Computed properties of HfZr2WC4 (Cm)

The starting structure is that of HfTaC2 (R-3m), with half of the Hf replaced by Zr and Ta replaced by equal parts of Zr and W in one ordered arrangement.

We optimised the atoms and lattice with plane-wave PBEsol in GPAW, keeping the symmetry. For comparison we relaxed it with the machine-learned potential PET-OMAD-S.

Computing times, on virtual CPUs of a shared server
Method | k-points | One run
PBEsol (GPAW) | 13×13×7 | 4.5 min on 8 CPUs
TPSS (VASP) | 13×13×7 | not given
PET-OMAD-S | n/a | under 1 s on 1 CPU
One run is the wall time to compute the 8-atom cell from scratch, at fixed geometry with those k-points, plus any analysis of its bands, orbitals and charges, which differs between methods.

The density of states is a broadened average over interpolated bands, and can be 20% or more from the value at the Fermi level itself. The formation energy's elemental references include diamond-cubic C. The k-mesh alone can make changes of about 3% in the density of states, so its trend here is hardly resolved.

The crystal is monoclinic (Cm). Its primitive cell in POSCAR format:
HfZr2WC4
1.0
-0.9402 -1.609 -5.2672
-0.9402 1.609 -5.2672
5.5729 0 -0.0001
C Zr Hf W
4 2 1 1
Direct
0.128 0.128 0.3856
0.3727 0.3727 0.1116
0.6304 0.6304 0.8682
0.8686 0.8686 0.6345
0.7504 0.7504 0.2496
0.4969 0.4969 0.5014
0.0032 0.0032 0.9998
0.2498 0.2498 0.7493

Property | Method and value
Formation energy (eV/atom) | PBEsol gives −0.741, PET-OMAD-S gives −0.759
Volume per atom (Å³) | PBEsol gives 11.81, PET-OMAD-S gives 11.81
Bulk modulus (GPa) | PET-OMAD-S gives 251
Density of states at E_F (states/eV per atom) | PBEsol gives 0.30

It has no band gap in PBEsol, and the states at the Fermi level are mainly W d, Zr d and C p.

At 0 K, PET-OMAD-S finds no imaginary vibration in a supercell of 64 atoms.